Relaxed structures: Y6Al2N

Films of Y6Al2N with (111) faces were cut to different thicknesses. Each has the bulk's composition, and bare surfaces. Indices refer to the conventional cell of the ordered crystal (Fm-3m). The in-plane lattice was held at the bulk's, and all atoms relaxed.

Y6Al2N (Fm-3m), relaxed in PBEsol:
{"group": "Fm-3m", "cell": {"a": 9.491}, "sites": [["Al", "8c", 0.25, 0.25, 0.25], ["N", "4a", 0, 0, 0], ["Y", "24e", 0, 0, 0.2451]]}

The (111) surface of Y6Al2N (Fm-3m), 5.5 Å film, relaxed in r2SCAN:
9
Lattice="6.791 0 0 -3.3955 5.8812 0 0 0 15.7398" pbc="T T F"
Y -1.645 2.971 6.436
Y 1.645 2.971 6.436
Y 0 5.821 6.436
Al 0 0 6.803
N 0 3.921 7.87
Al 3.395 1.96 8.937
Y 0 2.021 9.304
Y -1.645 4.871 9.304
Y 1.645 4.871 9.304

The (111) surface of Y6Al2N (Fm-3m), 5.5 Å film, relaxed in PBEsol:
9
Lattice="6.711 0 0 -3.3555 5.8119 0 0 0 15.7398" pbc="T T F"
Y -1.624 2.937 6.453
Y 1.624 2.937 6.453
Y 0 5.75 6.453
Al 0 0 6.815
N 0 3.875 7.87
Al 3.356 1.937 8.925
Y 0 2 9.286
Y -1.624 4.812 9.286
Y 1.624 4.812 9.286

The (111) surface of Y6Al2N (Fm-3m), 11.0 Å film, relaxed in r2SCAN:
18
Lattice="6.791 0 0 -3.3955 5.8812 0 0 0 21.2195" pbc="T T F"
Y -1.654 2.966 6.378
Y 1.654 2.966 6.378
Y 0 5.83 6.378
Al 0 0 6.68
N 0 3.921 7.85
Al 3.395 1.96 9.146
Y 0 2 9.174
Y -1.663 4.881 9.174
Y 1.663 4.881 9.174
Y 1.732 1 12.046
Y 5.059 1 12.046
Y 3.395 3.881 12.046
Al 0 3.921 12.074
N 3.395 1.96 13.37
Al 0 0 14.54
Y 3.395 0.051 14.842
Y 1.742 2.915 14.842
Y 5.049 2.915 14.842

The (111) surface of Y6Al2N (Fm-3m), 11.0 Å film, relaxed in PBEsol:
18
Lattice="6.711 0 0 -3.3555 5.8119 0 0 0 21.2195" pbc="T T F"
Y -1.633 2.932 6.454
Y 1.633 2.932 6.454
Y 0 5.76 6.454
Al 0 0 6.716
N 0 3.875 7.872
Al 3.356 1.937 9.163
Y 0 1.976 9.204
Y -1.644 4.824 9.204
Y 1.644 4.824 9.204
Y 1.711 0.988 12.015
Y 5 0.988 12.015
Y 3.356 3.836 12.015
Al 0 3.875 12.057
N 3.356 1.937 13.347
Al 0 0 14.504
Y 3.356 0.051 14.766
Y 1.722 2.88 14.766
Y 4.989 2.88 14.766

The (111) surface of Y6Al2N (Fm-3m), 16.4 Å film, relaxed in r2SCAN:
27
Lattice="6.791 0 0 -3.3955 5.8812 0 0 0 26.6992" pbc="T T F"
Y -1.654 2.966 6.352
Y 1.654 2.966 6.352
Y 0 5.831 6.352
Al 0 0 6.652
N 0 3.921 7.82
Al 3.395 1.96 9.132
Y 0 2.001 9.151
Y -1.663 4.881 9.151
Y 1.663 4.881 9.151
Y 1.731 1 12
Y 5.06 1 12
Al 0 3.921 11.974
Y 3.395 3.882 12
N 3.395 1.96 13.35
Al 0 0 14.725
Y 3.395 0.039 14.699
Y 1.731 2.921 14.699
Y 5.06 2.921 14.699
Y 0 1.92 17.548
Y -1.733 4.921 17.548
Y 1.733 4.921 17.548
Al 3.395 1.96 17.567
N 0 0 18.88
Al 0 3.921 20.047
Y 1.654 0.955 20.347
Y 5.137 0.955 20.347
Y 3.395 3.971 20.347

The (111) surface of Y6Al2N (Fm-3m), 16.4 Å film, relaxed in PBEsol:
27
Lattice="6.711 0 0 -3.3555 5.8119 0 0 0 26.6992" pbc="T T F"
Y -1.634 2.931 6.46
Y 1.634 2.931 6.46
Y 0 5.761 6.46
Al 0 0 6.723
N 0 3.875 7.876
Al 3.356 1.937 9.179
Y 0 1.977 9.213
Y -1.644 4.824 9.213
Y 1.644 4.824 9.213
Y 1.709 0.987 12.014
Y 5.002 0.987 12.014
Y 3.356 3.838 12.014
Al 0 3.875 11.988
N 3.356 1.937 13.35
Al 0 0 14.711
Y 3.356 0.036 14.685
Y 1.709 2.888 14.685
Y 5.002 2.888 14.685
Y 0 1.898 17.486
Al 3.356 1.937 17.52
Y -1.712 4.863 17.486
Y 1.712 4.863 17.486
N 0 0 18.823
Al 0 3.875 19.977
Y 1.634 0.943 20.239
Y 5.077 0.943 20.239
Y 3.356 3.925 20.239

The (111) surface of Y6Al2N (Fm-3m), 21.9 Å film, relaxed in r2SCAN:
36
Lattice="6.791 0 0 -3.3955 5.8812 0 0 0 32.1789" pbc="T T F"
Y -1.654 2.966 6.318
Y 1.654 2.966 6.318
Y 0 5.83 6.318
Al 0 0 6.619
N 0 3.921 7.787
Y 0 2.002 9.119
Al 3.395 1.96 9.098
Y -1.662 4.88 9.119
Y 1.662 4.88 9.119
Al 0 3.921 11.943
Y 1.732 1 11.967
Y 5.059 1 11.967
Y 3.395 3.881 11.967
N 3.395 1.96 13.314
Al 0 0 14.705
Y 3.395 0.04 14.673
Y 1.733 2.92 14.673
Y 5.058 2.92 14.673
Y 0 1.92 17.506
Al 3.395 1.96 17.474
Y -1.733 4.921 17.506
Y 1.733 4.921 17.506
N 0 0 18.865
Y 1.663 0.96 20.212
Y 5.128 0.96 20.212
Al 0 3.921 20.236
Y 3.395 3.961 20.212
Al 0 0 23.081
Y -1.662 2.961 23.06
Y 1.662 2.961 23.06
Y 0 5.84 23.06
N 0 3.921 24.392
Al 3.395 1.96 25.56
Y 0 2.011 25.86
Y -1.654 4.876 25.86
Y 1.654 4.876 25.86

The (111) surface of Y6Al2N (Fm-3m), 21.9 Å film, relaxed in PBEsol:
36
Lattice="6.711 0 0 -3.3555 5.8119 0 0 0 32.1789" pbc="T T F"
Y -1.633 2.932 6.458
Y 1.633 2.932 6.458
Y 0 5.761 6.458
Al 0 0 6.723
N 0 3.875 7.878
Al 3.356 1.937 9.177
Y 0 1.977 9.213
Y -1.643 4.823 9.213
Y 1.643 4.823 9.213
Y 1.71 0.987 12.013
Y 5.001 0.987 12.013
Y 3.356 3.838 12.013
Al 0 3.875 11.991
N 3.356 1.937 13.348
Al 0 0 14.722
Y 3.356 0.037 14.691
Y 1.71 2.887 14.691
Y 5.001 2.887 14.691
Y 0 1.9 17.487
Al 3.356 1.937 17.457
Y -1.71 4.862 17.487
Y 1.71 4.862 17.487
N 0 0 18.831
Y 1.646 0.95 20.166
Y 5.065 0.95 20.166
Al 0 3.875 20.188
Y 3.356 3.912 20.166
Al 0 0 23.001
Y -1.643 2.926 22.966
Y 1.643 2.926 22.966
Y 0 5.772 22.966
N 0 3.875 24.301
Al 3.356 1.937 25.456
Y 0 1.988 25.721
Y -1.633 4.818 25.721
Y 1.633 4.818 25.721
